Crystal record: Li3Al2Bi2 (C2/m)

Li3Al2Bi2 was modelled from Li3In2Bi2 (C2/m; itself made from Ni3Sn4 by substitution) by replacing In by Al.

We optimised the atoms and lattice with plane-wave PBEsol in GPAW, keeping the symmetry. For comparison we relaxed it with the machine-learned potential PET-MAD-S 1.6.

Computing times, on virtual CPUs of a shared server
Method | k-points | One run
PBEsol (GPAW) | 9×9×7 | 2.9 min on 4 CPUs
PET-MAD-S 1.6 | n/a | under 1 s on 1 CPU
One run is the wall time to compute the 7-atom cell from scratch, at fixed geometry with those k-points, plus any analysis of its bands, orbitals and charges, which differs between methods.

An atom moved by 2.2 Å as the cell relaxed, so its bonds may not be those that it was built with. The cell's proportions changed by 63% as it relaxed. A machine-learned potential finds that this structure, once disturbed, distorts and gains at least 14 meV per atom. The density of states is a broadened average over interpolated bands, and can be 20% or more from the value at the Fermi level itself.

The crystal is monoclinic (C2/m). Its primitive cell in extended XYZ format, in Å:
7
Lattice="8.2486 -2.2642 0.7565 8.2486 2.2642 0.7565 -1.3872 0 4.158" pbc="T T T"
Li 0 0 0
Li 12.569 0 3.501
Li 2.541 0 2.17
Al 10.208 0 5.042
Al 4.902 0 0.629
Bi 9.227 0 2.441
Bi 5.883 0 3.23

Property | PBEsol | PET-MAD-S 1.6
Formation energy (eV/atom) | −0.205 | −0.242
Volume per atom (Å³) | 22.87 | 23.62
Bulk modulus (GPa) | n/a | 27
Density of states at E_F (states/eV per atom) | 0.22 | n/a

It has no band gap in PBEsol. Local-orbital vdW-DF in the program SIESTA disagrees on the volume per atom, giving 25.59 Å³.

At 0 K, PET-MAD-S 1.6 finds no imaginary vibration in a supercell of 14 atoms.